Crystal record: Pt2CoRu5Al8 (I4/mmm)

This crystal was modelled from IrCo3Al4 (P4/mmm) by replacing Ir by Pt, then replacing 83.3% of the Co by Ru in an ordered pattern.

The geometry is from r2SCAN (VASP, 450 eV cutoff) under symmetry constraints. Values from PBEsol (VASP) and the machine-learned potential PET-OMat-S follow a separate relaxation.

Computing times, on virtual CPUs of a shared Intel Xeon server
Method | k-points | One run
r2SCAN (VASP) | 7×7×7 | not given
PBEsol (VASP) | 7×7×7 | not given
PET-OMat-S | n/a | under 1 s on 1 CPU
PBEsol+DMFT (w2dynamics) | 8×8×8 | 18 min on 16 CPUs
One run is the wall time to compute the 16-atom cell from scratch, at fixed geometry with those k-points, plus any analysis of its bands, orbitals and charges, which differs between methods. DMFT's k-points and times are for primitive cells, which can have fewer atoms, and one run covers its bands and all the iterations of its loop.

The properties listed below are for a state with no moment on Co. The density of states is a broadened average over interpolated bands, and can be 20% or more from the value at the Fermi level itself.

The crystal is tetragonal (I4/mmm). Its primitive cell in POSCAR format:
Pt2CoRu5Al8
1.0
-2.9942 2.9942 0
-2.9942 -2.9942 0
2.9942 0 11.8246
Al Co Ru Pt
8 1 5 2
Direct
0.0603 0.5603 0.1207
0.5603 0.0603 0.1207
0.4397 0.9397 0.8793
0.9397 0.4397 0.8793
0.1815 0.6815 0.3631
0.6815 0.1815 0.3631
0.3185 0.8185 0.6369
0.8185 0.3185 0.6369
0 0 0
0.5 0.5 0
0.123 0.123 0.246
0.6241 0.6241 0.2482
0.3759 0.3759 0.7518
0.877 0.877 0.754
0.2496 0.2496 0.4993
0.7504 0.7504 0.5007

Property | Method and value
Formation energy (eV/atom) | r2SCAN gives −0.842, PBEsol gives −0.768, PET-OMat-S gives −0.762
Volume per atom (Å³) | r2SCAN gives 13.25, PBEsol gives 13.18, PET-OMat-S gives 13.57
Bulk modulus (GPa) | PET-OMat-S gives 189
Density of states within 0.4 eV of E_F (states/eV per atom) | r2SCAN gives 0.45, PBEsol gives 0.52

It has no band gap in r2SCAN, and the states at the Fermi level are mainly Ru d. Dynamical mean-field theory (PBEsol+DMFT in w2dynamics; U = 7.3 eV and J = 0.88 eV on Co d; U = 4.7 eV and J = 0.62 eV on Ru d) describes the paramagnet at 600 K. Such results depend on U and J. The paramagnet is a Fermi liquid. It has a mass enhancement of 1.2 and no large unscreened d moment.

At 0 K, PET-OMat-S finds no imaginary vibration in a supercell of 64 atoms. Its r2SCAN energy of mixing from PtCo3Al4 and PtRu3Al4 in the P4/mmm structure is −16 meV/atom.